Relaxed structures: V2MoAu

In V2MoAu, every Au atom was replaced by Cu, Zn or Pd. Each began in the structure of V2MoAu, and the atoms and the lattice relaxed within its symmetry.

V2MoAu (P4/nmm), relaxed in r2SCAN-L (VASP):
{"group": "P4/nmm", "origin": 2, "cell": {"a": 3.109, "c": 12.493}, "sites": [["Au", "2c", 0.25, 0.25, 0.4227], ["Mo", "2c", 0.25, 0.25, 0.1808], ["V", "2c", 0.25, 0.25, 0.7056], ["V", "2c", 0.25, 0.25, 0.9382]]}

V2MoAu (P4/nmm), relaxed in r2SCAN+D3(BJ) (our DFT code):
{"group": "P4/nmm", "origin": 2, "cell": {"a": 3.083, "c": 12.298}, "sites": [["Au", "2c", 0.25, 0.25, 0.4241], ["Mo", "2c", 0.25, 0.25, 0.182], ["V", "2c", 0.25, 0.25, 0.7034], ["V", "2c", 0.25, 0.25, 0.9376]]}

V2MoCu (P4/nmm), relaxed in PBEsol (our DFT code):
{"group": "P4/nmm", "origin": 2, "cell": {"a": 3.038, "c": 11.426}, "sites": [["Cu", "2c", 0.25, 0.25, 0.4458], ["Mo", "2c", 0.25, 0.25, 0.1975], ["V", "2c", 0.25, 0.25, 0.6774], ["V", "2c", 0.25, 0.25, 0.9327]]}

V2MoCu (P4/nmm), relaxed in r2SCAN+D3(BJ) (our DFT code):
{"group": "P4/nmm", "origin": 2, "cell": {"a": 3.038, "c": 11.43}, "sites": [["Cu", "2c", 0.25, 0.25, 0.4461], ["Mo", "2c", 0.25, 0.25, 0.1981], ["V", "2c", 0.25, 0.25, 0.6767], ["V", "2c", 0.25, 0.25, 0.9327]]}

V2MoZn (P4/nmm), spin-polarized, relaxed in PBEsol (our DFT code):
{"group": "P4/nmm", "origin": 2, "cell": {"a": 3.057, "c": 11.879}, "sites": [["Mo", "2c", 0.25, 0.25, 0.1891], ["V", "2c", 0.25, 0.25, 0.6952], ["V", "2c", 0.25, 0.25, 0.9355], ["Zn", "2c", 0.25, 0.25, 0.438]]}

V2MoZn (P4/nmm), spin-polarized, relaxed in r2SCAN+D3(BJ) (our DFT code):
{"group": "P4/nmm", "origin": 2, "cell": {"a": 3.065, "c": 11.902}, "sites": [["Mo", "2c", 0.25, 0.25, 0.1892], ["V", "2c", 0.25, 0.25, 0.694], ["V", "2c", 0.25, 0.25, 0.9364], ["Zn", "2c", 0.25, 0.25, 0.4386]]}

V2MoPd (P4/nmm), relaxed in r2SCAN-L (VASP):
{"group": "P4/nmm", "origin": 2, "cell": {"a": 3.066, "c": 12.308}, "sites": [["Mo", "2c", 0.25, 0.25, 0.1843], ["Pd", "2c", 0.25, 0.25, 0.4242], ["V", "2c", 0.25, 0.25, 0.6953], ["V", "2c", 0.25, 0.25, 0.9369]]}

V2MoPd (P4/nmm), relaxed in r2SCAN+D3(BJ) (our DFT code):
{"group": "P4/nmm", "origin": 2, "cell": {"a": 3.04, "c": 12.13}, "sites": [["Mo", "2c", 0.25, 0.25, 0.1854], ["Pd", "2c", 0.25, 0.25, 0.4254], ["V", "2c", 0.25, 0.25, 0.6931], ["V", "2c", 0.25, 0.25, 0.9363]]}

V2MoPd (P4/nmm), held on the lattice of V2MoAu, relaxed in r2SCAN (our DFT code):
{"group": "P4/nmm", "origin": 2, "cell": {"a": 3.099, "c": 12.386}, "sites": [["Mo", "2c", 0.25, 0.25, 0.1847], ["Pd", "2c", 0.25, 0.25, 0.423], ["V", "2c", 0.25, 0.25, 0.6951], ["V", "2c", 0.25, 0.25, 0.936]]}

V2MoPd (P4/nmm), held on the lattice of V2MoAu, relaxed in PBEsol (our DFT code):
{"group": "P4/nmm", "origin": 2, "cell": {"a": 3.08, "c": 12.27}, "sites": [["Mo", "2c", 0.25, 0.25, 0.1847], ["Pd", "2c", 0.25, 0.25, 0.4239], ["V", "2c", 0.25, 0.25, 0.6944], ["V", "2c", 0.25, 0.25, 0.9359]]}

V2MoPd (P4/nmm), held on the lattice of V2MoAu, relaxed in r2SCAN+D3(BJ) (our DFT code):
{"group": "P4/nmm", "origin": 2, "cell": {"a": 3.083, "c": 12.299}, "sites": [["Mo", "2c", 0.25, 0.25, 0.185], ["Pd", "2c", 0.25, 0.25, 0.4239], ["V", "2c", 0.25, 0.25, 0.6943], ["V", "2c", 0.25, 0.25, 0.936]]}
